Relaxed structures: KClF6

In KClF6, every K atom was replaced by Na or Rb. Each began in the structure of KClF6, and the atoms and the lattice relaxed within its symmetry.

KClF6 (R-3m), unstable to distortion according to a learned potential, relaxed in BEEF-vdW (VASP):
{"group": "R-3m", "cell": {"a": 5.48, "c": 15.011}, "sites": [["Cl", "3b", 0, 0, 0.5], ["F", "18h", 0.0196, 0.5098, 0.096], ["K", "3a", 0, 0, 0]]}

KClF6 (R-3m), unstable to distortion according to a learned potential, relaxed in LDA (SIESTA):
{"group": "R-3m", "cell": {"a": 5.157, "c": 14.136}, "sites": [["Cl", "3b", 0, 0, 0.5], ["F", "18h", 0.0051, 0.5025, 0.0926], ["K", "3a", 0, 0, 0]]}

NaClF6 (R-3m), unstable to distortion according to a learned potential, relaxed in PBEsol (VASP):
{"group": "R-3m", "cell": {"a": 5.226, "c": 14.441}, "sites": [["Cl", "3b", 0, 0, 0.5], ["F", "18h", 0.0123, 0.5062, 0.0939], ["Na", "3a", 0, 0, 0]]}

NaClF6 (R-3m), unstable to distortion according to a learned potential, relaxed in r2SCAN (VASP):
{"group": "R-3m", "cell": {"a": 5.175, "c": 14.331}, "sites": [["Cl", "3b", 0, 0, 0.5], ["F", "18h", 0.0096, 0.5048, 0.0933], ["Na", "3a", 0, 0, 0]]}

NaClF6 (R-3m), unstable to distortion according to a learned potential, relaxed in BEEF-vdW (VASP):
{"group": "R-3m", "cell": {"a": 5.325, "c": 14.757}, "sites": [["Cl", "3b", 0, 0, 0.5], ["F", "18h", 0.0131, 0.5065, 0.0941], ["Na", "3a", 0, 0, 0]]}

NaClF6 (R-3m), unstable to distortion according to a learned potential, relaxed in LDA (SIESTA):
{"group": "R-3m", "cell": {"a": 5.062, "c": 13.997}, "sites": [["Cl", "3b", 0, 0, 0.5], ["F", "18h", 0.0011, 0.5006, 0.0911], ["Na", "3a", 0, 0, 0]]}

RbClF6 (R-3m), relaxed in HSE06 (VASP):
{"group": "R-3m", "cell": {"a": 5.562, "c": 15.112}, "sites": [["Cl", "3b", 0, 0, 0.5], ["F", "18h", 0.0335, 0.5167, 0.0988], ["Rb", "3a", 0, 0, 0]]}

RbClF6 (R-3m), relaxed in PBEsol (VASP):
{"group": "R-3m", "cell": {"a": 5.489, "c": 14.894}, "sites": [["Cl", "3b", 0, 0, 0.5], ["F", "18h", 0.0251, 0.5126, 0.0969], ["Rb", "3a", 0, 0, 0]]}

RbClF6 (R-3m), relaxed in r2SCAN (VASP):
{"group": "R-3m", "cell": {"a": 5.439, "c": 14.745}, "sites": [["Cl", "3b", 0, 0, 0.5], ["F", "18h", 0.0218, 0.5109, 0.0963], ["Rb", "3a", 0, 0, 0]]}

RbClF6 (R-3m), relaxed in BEEF-vdW (VASP):
{"group": "R-3m", "cell": {"a": 5.615, "c": 15.254}, "sites": [["Cl", "3b", 0, 0, 0.5], ["F", "18h", 0.0257, 0.5128, 0.0975], ["Rb", "3a", 0, 0, 0]]}

RbClF6 (R-3m), relaxed in LDA (SIESTA):
{"group": "R-3m", "cell": {"a": 5.263, "c": 14.297}, "sites": [["Cl", "3b", 0, 0, 0.5], ["F", "18h", 0.0099, 0.505, 0.094], ["Rb", "3a", 0, 0, 0]]}

RbClF6 (R-3m), held on the lattice of KClF6, relaxed in HSE06 (VASP):
{"group": "R-3m", "cell": {"a": 5.424, "c": 14.866}, "sites": [["Cl", "3b", 0, 0, 0.5], ["F", "18h", 0.0262, 0.5131, 0.0979], ["Rb", "3a", 0, 0, 0]]}

RbClF6 (R-3m), held on the lattice of KClF6, relaxed in PBEsol (VASP):
{"group": "R-3m", "cell": {"a": 5.37, "c": 14.695}, "sites": [["Cl", "3b", 0, 0, 0.5], ["F", "18h", 0.0186, 0.5093, 0.0961], ["Rb", "3a", 0, 0, 0]]}

RbClF6 (R-3m), held on the lattice of KClF6, relaxed in r2SCAN (VASP):
{"group": "R-3m", "cell": {"a": 5.312, "c": 14.542}, "sites": [["Cl", "3b", 0, 0, 0.5], ["F", "18h", 0.0149, 0.5075, 0.0956], ["Rb", "3a", 0, 0, 0]]}

RbClF6 (R-3m), held on the lattice of KClF6, relaxed in BEEF-vdW (VASP):
{"group": "R-3m", "cell": {"a": 5.481, "c": 15.008}, "sites": [["Cl", "3b", 0, 0, 0.5], ["F", "18h", 0.0189, 0.5095, 0.0967], ["Rb", "3a", 0, 0, 0]]}

RbClF6 (R-3m), held on the lattice of KClF6, relaxed in LDA (SIESTA):
{"group": "R-3m", "cell": {"a": 5.157, "c": 14.14}, "sites": [["Cl", "3b", 0, 0, 0.5], ["F", "18h", 0.0039, 0.502, 0.0934], ["Rb", "3a", 0, 0, 0]]}
